Relaxed structures: Nb2CSn

One point defect at a time was put into Nb2CSn: Nb vacancy; C-on-Sn antisite; C interstitial. The perfect cell has 32 atoms. Its lattice was held, and the atoms relaxed.

A neutral Nb vacancy in Nb2CSn (P63/mmc), 32-atom cell, relaxed in PBEsol (GPAW):
{"group": "P3m1", "cell": {"a": 6.455, "c": 13.732}, "sites": [["C", "1b", "1/3", "2/3", 0.0029], ["C", "1b", "1/3", "2/3", 0.4999], ["C", "3d", 0.3317, 0.1658, 0.0022], ["C", "3d", 0.334, 0.167, 0.4999], ["Nb", "1a", 0, 0, 0.4153], ["Nb", "1c", "2/3", "1/3", 0.5843], ["Nb", "1c", "2/3", "1/3", 0.9098], ["Nb", "3d", 0.0003, 0.5002, 0.4174], ["Nb", "3d", 0.1623, 0.3247, 0.9214], ["Nb", "3d", 0.1665, 0.3329, 0.5828], ["Nb", "3d", 0.5042, 0.0084, 0.0801], ["Sn", "1a", 0, 0, 0.7503], ["Sn", "1c", "2/3", "1/3", 0.249], ["Sn", "3d", 0.004, 0.502, 0.7511], ["Sn", "3d", 0.1641, 0.3282, 0.247]]}

A neutral C-on-Sn antisite in Nb2CSn (P63/mmc), 32-atom cell, relaxed in PBEsol (GPAW):
{"group": "P3m1", "cell": {"a": 6.455, "c": 13.732}, "sites": [["C", "1a", 0, 0, 0.6746], ["C", "1b", "1/3", "2/3", 0.5044], ["C", "1b", "1/3", "2/3", 0.9984], ["C", "3d", 0.3331, 0.1666, 0.5031], ["C", "3d", 0.3357, 0.1678, 0.0025], ["Nb", "1a", 0, 0, 0.0857], ["Nb", "1a", 0, 0, 0.4175], ["Nb", "1c", "2/3", "1/3", 0.5849], ["Nb", "1c", "2/3", "1/3", 0.9177], ["Nb", "3d", 0.0012, 0.5006, 0.4212], ["Nb", "3d", 0.0013, 0.5007, 0.0853], ["Nb", "3d", 0.1565, 0.313, 0.5906], ["Nb", "3d", 0.1654, 0.3307, 0.9201], ["Sn", "1c", "2/3", "1/3", 0.2534], ["Sn", "3d", 0.0014, 0.5007, 0.7542], ["Sn", "3d", 0.1666, 0.3331, 0.2527]]}

A neutral C interstitial in Nb2CSn (P63/mmc), 32-atom cell, relaxed in PBEsol (GPAW):
{"group": "P3m1", "cell": {"a": 6.455, "c": 13.732}, "sites": [["C", "1a", 0, 0, 0.1681], ["C", "1a", 0, 0, 0.4997], ["C", "1a", 0, 0, 0.9846], ["C", "3d", 0.0023, 0.5011, 0.9989], ["C", "3d", 0.0023, 0.5012, 0.5027], ["Nb", "1b", "1/3", "2/3", 0.5849], ["Nb", "1b", "1/3", "2/3", 0.9138], ["Nb", "1c", "2/3", "1/3", 0.0815], ["Nb", "1c", "2/3", "1/3", 0.4249], ["Nb", "3d", 0.1618, 0.3237, 0.0799], ["Nb", "3d", 0.168, 0.3361, 0.4192], ["Nb", "3d", 0.331, 0.1655, 0.5846], ["Nb", "3d", 0.3388, 0.1694, 0.9147], ["Sn", "1b", "1/3", "2/3", 0.2521], ["Sn", "1c", "2/3", "1/3", 0.7479], ["Sn", "3d", 0.1663, 0.3327, 0.7499], ["Sn", "3d", 0.3435, 0.1718, 0.253]]}
